Crystal record: LaAuO3 (Pm-3m)

This crystal was built from LaCuO3 (P4/mmm) by replacing Cu by Au.

VASP relaxed the cell in r2SCAN, with PBE PAW potentials (O, La, Au), a 520 eV cutoff, Gaussian smearing of 0.1 eV. That geometry also served for RPA@r2SCAN (VASP). A copy was also relaxed with PBEsol (VASP) and the machine-learned potential SevenNet-l3i5.

Computing times, on virtual CPUs of a shared Intel Xeon server
Method | k-points | One run
r2SCAN (VASP) | 10×10×10 | not given
r2SCAN (GPAW) | 10×10×10 | 2.4 min on 4 CPUs
PBEsol (VASP) | 10×10×10 | not given
r2SCAN+rVV10 (VASP) | 10×10×10 | not given
MS-PBEl (VASP) | 10×10×10 | not given
RPA@r2SCAN (VASP) | n/a | not given
SevenNet-l3i5 | n/a | under 1 s on 1 CPU
One run is the wall time to compute the 5-atom cell from scratch, at fixed geometry with those k-points, plus any analysis of its bands, orbitals and charges, which differs between methods. The RPA's time for a cell covers about twenty starts of its program, on the primitive cell and several k-meshes, which count as one run.

A machine-learned potential finds that this structure, once disturbed, distorts and gains at least 377 meV per atom. The RPA's numerical error is about 5 meV per atom in a crystal with a clear gap and 15 in one without, or at times three times that, so it doesn't resolve smaller differences. The density of states is a broadened average over interpolated bands, and can be 20% or more from the value at the Fermi level itself.

Cubic, Pm-3m (No. 221), with a = 4.133 Å
O 3c (0, 1/2, 1/2)
Au 1b (1/2, 1/2, 1/2)
La 1a (0, 0, 0)

Formation energy (eV/atom): r2SCAN gives −1.610, PBEsol gives −1.493, RPA@r2SCAN gives −1.405, SevenNet-l3i5 gives −1.392
Volume per atom (Å³): r2SCAN gives 14.12, PBEsol gives 13.81, SevenNet-l3i5 gives 14.35
Bulk modulus (GPa): PBEsol gives 170, SevenNet-l3i5 gives 213
Density of states at E_F (states/eV per atom): r2SCAN gives 0.15, PBEsol gives 0.15
Shear modulus (GPa): SevenNet-l3i5 gives 42
Highest phonon at Γ (cm⁻¹): PBEsol gives 696, SevenNet-l3i5 gives 621

It has no band gap in r2SCAN, and the states at the Fermi level are mainly Au d and O p. The hybrid HSE06 in the program VASP has no result, as it failed a test of convergence. The hybrid HSE12 in the program VASP has no result, as it failed a test of convergence.

At 0 K, PBEsol finds it unstable, with imaginary vibration at the zone centre (down to 141i cm⁻¹).